Computed properties of ScIrCo4 (F-43m)

ScIrCo4 was built from HfIrCo4 (F-43m) by replacing Hf by Sc.

The geometry is from r2SCAN (500 eV cutoff) under symmetry constraints. Values from the hybrid HSE06, PBEsol and the machine-learned potential SevenNet-l3i5 follow a separate relaxation.

Computing times, on virtual CPUs of a shared Intel Xeon server
Method | k-points | One run
r2SCAN | 10×10×10 | 2.3 min on 2 CPUs
PBEsol | 10×10×10 | 2.2 min on 1 CPU
r2SCAN+rVV10 | 10×10×10 | 3.5 min on 2 CPUs
HSE06 | 8×8×8 | 2.6 min on 12 CPUs
SevenNet-l3i5 | n/a | 1 s on 1 CPU
PBEsol+DMFT (w2dynamics) | 16×16×16 | not given
One run is the wall time to compute the 6-atom cell from scratch, at fixed geometry with those k-points, plus any analysis of its bands, orbitals and charges, which differs between methods. DMFT's k-points and times are for primitive cells, which can have fewer atoms, and one run covers its bands and all the iterations of its loop.

r2SCAN tends to overstate a metal's moments. HSE06 tends to make a metal's bands too wide and its moments too large, so a GGA is often nearer to measurement. The density of states is a broadened average over interpolated bands, and can be 20% or more from the value at the Fermi level itself. The spins were started parallel, and another order may lie lower. A review of the runs doubts the density of states from HSE06, as the k-mesh, or the interpolation on it, may be too coarse.

Property | Method and value
Formation energy (eV/atom) | r2SCAN gives −0.267, HSE06 gives −0.299, PBEsol gives −0.218, SevenNet-l3i5 gives −0.227
Spin moment per atom (μB) | r2SCAN gives 1.23, HSE06 gives 1.27, PBEsol gives 1.08
Volume per atom (Å³) | r2SCAN gives 12.73, HSE06 gives 13.07, PBEsol gives 12.33, SevenNet-l3i5 gives 13.02
Bulk modulus (GPa) | PBEsol gives 215, SevenNet-l3i5 gives 166
Density of states at E_F (states/eV per atom) | r2SCAN gives 0.79, HSE06 gives 0.47, PBEsol gives 1.00
Shear modulus (GPa) | PBEsol gives 94, SevenNet-l3i5 gives 72

It has no band gap in r2SCAN, and the states at the Fermi level are mainly Co d. It has none in HSE06 either. Dynamical mean-field theory (PBEsol+DMFT in w2dynamics; U = 7.3 eV and J = 0.88 eV on Co d) describes the paramagnet at 600 K. Such results depend on U and J. The paramagnet is a Fermi liquid. It has a mass enhancement of 2.0 and unscreened d moments of up to 0.8 μB.

At 0 K, r2SCAN finds no imaginary vibration at the zone centre.

data_ScIrCo4
_symmetry_space_group_name_H-M 'F-43m'
_symmetry_Int_Tables_number 216
_cell_length_a 6.735
_cell_length_b 6.735
_cell_length_c 6.735
_cell_angle_alpha 90
_cell_angle_beta 90
_cell_angle_gamma 90
loop_
_atom_site_label
_atom_site_fract_x
_atom_site_fract_y
_atom_site_fract_z
Co1 0.1261 0.1261 0.6261
Sc1 0 0 0
Ir1 0.25 0.25 0.25